Relaxed structures: PtNi3

In PtNi3, one Ni atom in 24 was replaced by Mn or Au. All runs used one cell of 32 atoms, in which the atoms and the lattice relaxed.

PtNi3 (Pm-3m), spin-polarized, relaxed in HSE12s:
{"group": "Pm-3m", "cell": {"a": 3.746}, "sites": [["Ni", "3c", 0, 0.5, 0.5], ["Pt", "1a", 0, 0, 0]]}

Mn substituting for Ni in PtNi3 (Pm-3m), 1 in 24, spin-polarized, relaxed in r2SCAN:
{"group": "P4/mmm", "cell": {"a": 7.265, "c": 7.265}, "sites": [["Mn", "1a", 0, 0, 0], ["Ni", "1b", 0, 0, 0.5], ["Ni", "1c", 0.5, 0.5, 0], ["Ni", "1d", 0.5, 0.5, 0.5], ["Ni", "2e", 0, 0.5, 0.5], ["Ni", "2f", 0, 0.5, 0], ["Ni", "8s", 0, 0.2521, 0.2507], ["Ni", "8t", 0.2496, 0.5, 0.2513], ["Pt", "4j", 0.2526, 0.2526, 0], ["Pt", "4k", 0.2497, 0.2497, 0.5]]}

Mn substituting for Ni in PtNi3 (Pm-3m), 1 in 24, spin-polarized, relaxed in PBEsol:
{"group": "P4/mmm", "cell": {"a": 7.206, "c": 7.215}, "sites": [["Mn", "1a", 0, 0, 0], ["Ni", "1b", 0, 0, 0.5], ["Ni", "1c", 0.5, 0.5, 0], ["Ni", "1d", 0.5, 0.5, 0.5], ["Ni", "2e", 0, 0.5, 0.5], ["Ni", "2f", 0, 0.5, 0], ["Ni", "8s", 0, 0.2504, 0.2509], ["Ni", "8t", 0.25, 0.5, 0.2502], ["Pt", "4j", 0.2504, 0.2504, 0], ["Pt", "4k", 0.25, 0.25, 0.5]]}

Mn substituting for Ni in PtNi3 (Pm-3m), 1 in 24, spin-polarized, relaxed in r2SCAN+rVV10:
{"group": "P4/mmm", "cell": {"a": 7.238, "c": 7.236}, "sites": [["Mn", "1a", 0, 0, 0], ["Ni", "1b", 0, 0, 0.5], ["Ni", "1c", 0.5, 0.5, 0], ["Ni", "1d", 0.5, 0.5, 0.5], ["Ni", "2e", 0, 0.5, 0.5], ["Ni", "2f", 0, 0.5, 0], ["Ni", "8s", 0, 0.252, 0.2507], ["Ni", "8t", 0.2497, 0.5, 0.2513], ["Pt", "4j", 0.2525, 0.2525, 0], ["Pt", "4k", 0.2497, 0.2497, 0.5]]}

Au substituting for Ni in PtNi3 (Pm-3m), 1 in 24, spin-polarized, relaxed in r2SCAN:
{"group": "P4/mmm", "cell": {"a": 7.319, "c": 7.242}, "sites": [["Au", "1a", 0, 0, 0], ["Ni", "1b", 0, 0, 0.5], ["Ni", "1c", 0.5, 0.5, 0], ["Ni", "1d", 0.5, 0.5, 0.5], ["Ni", "2e", 0, 0.5, 0.5], ["Ni", "2f", 0, 0.5, 0], ["Ni", "8s", 0, 0.2609, 0.2523], ["Ni", "8t", 0.2525, 0.5, 0.2535], ["Pt", "4j", 0.2578, 0.2578, 0], ["Pt", "4k", 0.2487, 0.2487, 0.5]]}

Au substituting for Ni in PtNi3 (Pm-3m), 1 in 24, spin-polarized, relaxed in PBEsol:
{"group": "P4/mmm", "cell": {"a": 7.266, "c": 7.198}, "sites": [["Au", "1a", 0, 0, 0], ["Ni", "1b", 0, 0, 0.5], ["Ni", "1c", 0.5, 0.5, 0], ["Ni", "1d", 0.5, 0.5, 0.5], ["Ni", "2e", 0, 0.5, 0.5], ["Ni", "2f", 0, 0.5, 0], ["Ni", "8s", 0, 0.259, 0.2524], ["Ni", "8t", 0.2517, 0.5, 0.2536], ["Pt", "4j", 0.2579, 0.2579, 0], ["Pt", "4k", 0.249, 0.249, 0.5]]}

Au substituting for Ni in PtNi3 (Pm-3m), 1 in 24, spin-polarized, relaxed in r2SCAN+rVV10:
{"group": "P4/mmm", "cell": {"a": 7.292, "c": 7.214}, "sites": [["Au", "1a", 0, 0, 0], ["Ni", "1b", 0, 0, 0.5], ["Ni", "1c", 0.5, 0.5, 0], ["Ni", "1d", 0.5, 0.5, 0.5], ["Ni", "2e", 0, 0.5, 0.5], ["Ni", "2f", 0, 0.5, 0], ["Ni", "8s", 0, 0.2607, 0.2522], ["Ni", "8t", 0.2525, 0.5, 0.2535], ["Pt", "4j", 0.2578, 0.2578, 0], ["Pt", "4k", 0.2487, 0.2487, 0.5]]}
